Relaxed structures: TaNb2N3

In TaNb2N3, every N atom was replaced by C or P. Each began in the structure of TaNb2N3, and the atoms and the lattice relaxed within its symmetry.

TaNb2N3 (C2/m), relaxed in r2SCAN (VASP):
{"group": "C2/m", "cell": {"a": 12.317, "b": 2.966, "c": 7.596, "beta": 112.87}, "sites": [["N", "2a", 0, 0, 0], ["N", "2d", 0, 0.5, 0.5], ["N", "4i", 0.1662, 0.5, 0.3312], ["N", "4i", 0.1692, 0, 0.8363], ["Nb", "4i", 0.0285, 0.5, 0.8053], ["Nb", "4i", 0.1383, 0, 0.5269], ["Ta", "4i", 0.1933, 0, 0.1386]]}

TaNb2N3 (C2/m), relaxed in PBEsol (VASP):
{"group": "C2/m", "cell": {"a": 12.174, "b": 2.954, "c": 7.531, "beta": 112.32}, "sites": [["N", "2a", 0, 0, 0], ["N", "2d", 0, 0.5, 0.5], ["N", "4i", 0.1662, 0.5, 0.3319], ["N", "4i", 0.1689, 0, 0.8358], ["Nb", "4i", 0.0284, 0.5, 0.8051], ["Nb", "4i", 0.1384, 0, 0.5271], ["Ta", "4i", 0.1933, 0, 0.1387]]}

TaNb2C3 (C2/m), relaxed in r2SCAN (VASP):
{"group": "C2/m", "cell": {"a": 11.979, "b": 3.107, "c": 7.59, "beta": 108.14}, "sites": [["C", "2a", 0, 0, 0], ["C", "2d", 0, 0.5, 0.5], ["C", "4i", 0.1663, 0.5, 0.3319], ["C", "4i", 0.1677, 0, 0.8338], ["Nb", "4i", 0.0284, 0.5, 0.8055], ["Nb", "4i", 0.1386, 0, 0.5267], ["Ta", "4i", 0.1935, 0, 0.1382]]}

TaNb2C3 (C2/m), relaxed in PBEsol (VASP):
{"group": "C2/m", "cell": {"a": 11.884, "b": 3.091, "c": 7.536, "beta": 107.98}, "sites": [["C", "2a", 0, 0, 0], ["C", "2d", 0, 0.5, 0.5], ["C", "4i", 0.1663, 0.5, 0.3323], ["C", "4i", 0.1673, 0, 0.8334], ["Nb", "4i", 0.0283, 0.5, 0.8055], ["Nb", "4i", 0.1386, 0, 0.5268], ["Ta", "4i", 0.1937, 0, 0.1384]]}

TaNb2P3 (C2/m), relaxed in PBEsol (VASP):
{"group": "C2/m", "cell": {"a": 14.015, "b": 3.377, "c": 8.653, "beta": 112.71}, "sites": [["Nb", "4i", 0.0287, 0.5, 0.8054], ["Nb", "4i", 0.1381, 0, 0.53], ["P", "2a", 0, 0, 0], ["P", "2d", 0, 0.5, 0.5], ["P", "4i", 0.1663, 0.5, 0.3357], ["P", "4i", 0.1691, 0, 0.8371], ["Ta", "4i", 0.1927, 0, 0.141]]}

TaNb2C3 (C2/m), held on the lattice of TaNb2N3, relaxed in r2SCAN (VASP):
{"group": "C2/m", "cell": {"a": 12.317, "b": 2.966, "c": 7.596, "beta": 112.87}, "sites": [["C", "2a", 0, 0, 0], ["C", "2d", 0, 0.5, 0.5], ["C", "4i", 0.1666, 0.5, 0.3324], ["C", "4i", 0.1673, 0, 0.8333], ["Nb", "4i", 0.0285, 0.5, 0.8049], ["Nb", "4i", 0.1386, 0, 0.5269], ["Ta", "4i", 0.1934, 0, 0.1386]]}

TaNb2C3 (C2/m), held on the lattice of TaNb2N3, relaxed in PBEsol (VASP):
{"group": "C2/m", "cell": {"a": 12.174, "b": 2.954, "c": 7.531, "beta": 112.32}, "sites": [["C", "2a", 0, 0, 0], ["C", "2d", 0, 0.5, 0.5], ["C", "4i", 0.1666, 0.5, 0.3328], ["C", "4i", 0.167, 0, 0.833], ["Nb", "4i", 0.0282, 0.5, 0.805], ["Nb", "4i", 0.1386, 0, 0.527], ["Ta", "4i", 0.1937, 0, 0.1387]]}
